Computed properties of SrLaPt2Ge6 (Amm2)

SrLaPt2Ge6 was modelled from BaPtGe3 (I4mm) by replacing 50% of the Ba by Sr in an ordered pattern, then replacing Ba by La.

The DFT code relaxed the cell in PBEsol, with the DFT code's soft PAW datasets, plane waves to 420 eV, Gaussian smearing of 0.1 eV. A copy was also relaxed with the machine-learned potential PET-OMat-S, r2SCAN and the hybrid HISS.

Computing times, on virtual CPUs of a shared AMD EPYC server
Method | k-points | One run
PBEsol | 6×6×5 | 70 s on 1 CPU
r2SCAN | 6×6×5 | 77 s on 1 CPU
HSE06 | 6×6×5 | 2 min on 8 CPUs
HISS | 6×6×5 | 2 min on 8 CPUs
PET-OMat-S | n/a | under 1 s on 1 CPU
One run is the wall time to compute the 10-atom cell from scratch, at fixed geometry with those k-points, plus any analysis of its bands, orbitals and charges, which differs between methods.

HISS tends to make a metal's bands too wide and its moments too large, so a GGA is often nearer to measurement. HISS is a doubly range-separated hybrid on PBE, with exact exchange only at middle range. The density of states is a broadened average over interpolated bands, and can be 20% or more from the value at the Fermi level itself.

data_SrLaPt2Ge6
_symmetry_space_group_name_H-M 'Amm2'
_symmetry_Int_Tables_number 38
_cell_length_a 6.342
_cell_length_b 6.334
_cell_length_c 9.973
_cell_angle_alpha 90
_cell_angle_beta 90
_cell_angle_gamma 90
loop_
_atom_site_label
_atom_site_fract_x
_atom_site_fract_y
_atom_site_fract_z
Ge1 0 0 0.5989
Ge2 0.5 0 0.0979
Ge3 0.251 0.2485 0.2443
Sr1 0 0 0.9993
La1 0.5 0 0.5091
Pt1 0.5 0 0.8527
Pt2 0 0 0.3534

At 0 K, PBEsol finds no imaginary vibration at the zone centre.

Property | Method and value
Formation energy (eV/atom) | PBEsol gives −0.748, PET-OMat-S gives −0.696, r2SCAN gives −0.735
Volume per atom (Å³) | PBEsol gives 20.03, PET-OMat-S gives 20.85, r2SCAN gives 20.44, HISS gives 20.08
Bulk modulus (GPa) | PBEsol gives 99, PET-OMat-S gives 85, r2SCAN gives 97
Density of states at E_F (states/eV per atom) | PBEsol gives 0.32, r2SCAN gives 0.31, HISS gives 0.25
Shear modulus (GPa) | PBEsol gives 42, PET-OMat-S gives 37, r2SCAN gives 43
Debye temperature from elasticity (K) | PBEsol gives 268, PET-OMat-S gives 253, r2SCAN gives 272

It has no band gap in PBEsol. It has none in HSE06 or HISS either.